Relaxed structures: PbCdSe2

In PbCdSe2, every Se atom was replaced by S or Te. Each began in the structure of PbCdSe2, and the atoms and the lattice relaxed within its symmetry.

PbCdSe2 (P3m1), unstable to distortion according to a learned potential, relaxed in r2SCAN (VASP):
{"group": "P3m1", "cell": {"a": 4.359, "c": 8.199}, "sites": [["Cd", "1a", 0, 0, 0.5044], ["Pb", "1c", "2/3", "1/3", 0.0088], ["Se", "1a", 0, 0, 0.8375], ["Se", "1c", "2/3", "1/3", 0.4033]]}

PbCdSe2 (P3m1), unstable to distortion according to a learned potential, relaxed in rSCAN (VASP):
{"group": "P3m1", "cell": {"a": 4.362, "c": 8.203}, "sites": [["Cd", "1a", 0, 0, 0.5044], ["Pb", "1c", "2/3", "1/3", 0.0085], ["Se", "1a", 0, 0, 0.8374], ["Se", "1c", "2/3", "1/3", 0.4037]]}

PbCdS2 (P3m1), unstable to distortion according to a learned potential, relaxed in r2SCAN (VASP):
{"group": "P3m1", "cell": {"a": 4.197, "c": 7.854}, "sites": [["Cd", "1a", 0, 0, 0.5033], ["Pb", "1c", "2/3", "1/3", 0.0074], ["S", "1a", 0, 0, 0.8369], ["S", "1c", "2/3", "1/3", 0.4063]]}

PbCdS2 (P3m1), unstable to distortion according to a learned potential, relaxed in rSCAN (VASP):
{"group": "P3m1", "cell": {"a": 4.195, "c": 7.849}, "sites": [["Cd", "1a", 0, 0, 0.5033], ["Pb", "1c", "2/3", "1/3", 0.0073], ["S", "1a", 0, 0, 0.8368], ["S", "1c", "2/3", "1/3", 0.4066]]}

PbCdTe2 (P3m1), unstable to distortion according to a learned potential, relaxed in r2SCAN (VASP):
{"group": "P3m1", "cell": {"a": 4.631, "c": 8.802}, "sites": [["Cd", "1a", 0, 0, 0.505], ["Pb", "1c", "2/3", "1/3", 0.0101], ["Te", "1a", 0, 0, 0.8368], ["Te", "1c", "2/3", "1/3", 0.402]]}

PbCdTe2 (P3m1), unstable to distortion according to a learned potential, relaxed in rSCAN (VASP):
{"group": "P3m1", "cell": {"a": 4.638, "c": 8.812}, "sites": [["Cd", "1a", 0, 0, 0.505], ["Pb", "1c", "2/3", "1/3", 0.0098], ["Te", "1a", 0, 0, 0.8368], ["Te", "1c", "2/3", "1/3", 0.4025]]}

PbCdS2 (P3m1), held on the lattice of PbCdSe2, relaxed in r2SCAN (VASP):
{"group": "P3m1", "cell": {"a": 4.359, "c": 8.2}, "sites": [["Cd", "1a", 0, 0, 0.5021], ["Pb", "1c", "2/3", "1/3", 0.9942], ["S", "1a", 0, 0, 0.8391], ["S", "1c", "2/3", "1/3", 0.4186]]}

PbCdS2 (P3m1), held on the lattice of PbCdSe2, relaxed in rSCAN (VASP):
{"group": "P3m1", "cell": {"a": 4.362, "c": 8.203}, "sites": [["Cd", "1a", 0, 0, 0.5023], ["Pb", "1c", "2/3", "1/3", 0.9932], ["S", "1a", 0, 0, 0.8389], ["S", "1c", "2/3", "1/3", 0.4196]]}
